Relaxed structures: Al3As2Sb

Biaxial strain was applied to Al3As2Sb in the (11-20) plane. Positive strain is tensile. Indices refer to the conventional cell of the ordered crystal (P3m1). On the cubic axes of the simpler crystal in which As and Sb aren't told apart, (11-20) is of the type {110}. The atoms and the rest of the lattice relaxed, so that the only stress is the imposed one.

Al3As2Sb (P3m1), -1.5% biaxial strain in the (11-20) plane, relaxed in PBE (VASP):
{"group": "Cm", "cell": {"a": 7.117, "b": 4.21, "c": 10.079, "beta": 90.0}, "sites": [["Al", "2a", 0.0015, 0, 0.9849], ["Al", "2a", 0.1671, 0.5, 0.6661], ["Al", "2a", 0.335, 0, 0.348], ["As", "2a", 0.1661, 0.5, 0.9106], ["As", "2a", 0.3317, 0, 0.592], ["Sb", "2a", 0.4986, 0.5, 0.2483]]}

Al3As2Sb (P3m1), -3% biaxial strain in the (11-20) plane, relaxed in PBE (VASP):
{"group": "Cm", "cell": {"a": 7.009, "b": 4.255, "c": 9.926, "beta": 90.0}, "sites": [["Al", "2a", 0.0038, 0, 0.9839], ["Al", "2a", 0.1675, 0.5, 0.6653], ["Al", "2a", 0.3368, 0, 0.3475], ["As", "2a", 0.1657, 0.5, 0.9114], ["As", "2a", 0.3293, 0, 0.5931], ["Sb", "2a", 0.4969, 0.5, 0.2487]]}

Al3As2Sb (P3m1), -4.5% biaxial strain in the (11-20) plane, relaxed in PBE (VASP):
{"group": "Cm", "cell": {"a": 6.901, "b": 4.306, "c": 9.772, "beta": 90.0}, "sites": [["Al", "2a", 0.007, 0, 0.9826], ["Al", "2a", 0.1675, 0.5, 0.6644], ["Al", "2a", 0.339, 0, 0.347], ["As", "2a", 0.1656, 0.5, 0.9124], ["As", "2a", 0.3261, 0, 0.5944], ["Sb", "2a", 0.4949, 0.5, 0.2492]]}

Al3As2Sb (P3m1), -4.5% biaxial strain in the (11-20) plane, other dimensions held, relaxed in PBE (VASP):
{"group": "Cm", "cell": {"a": 6.901, "b": 4.172, "c": 9.772, "beta": 90.0}, "sites": [["Al", "2a", 0.0045, 0, 0.9831], ["Al", "2a", 0.1671, 0.5, 0.6652], ["Al", "2a", 0.3368, 0, 0.3483], ["As", "2a", 0.166, 0.5, 0.9117], ["As", "2a", 0.3286, 0, 0.594], ["Sb", "2a", 0.497, 0.5, 0.2477]]}
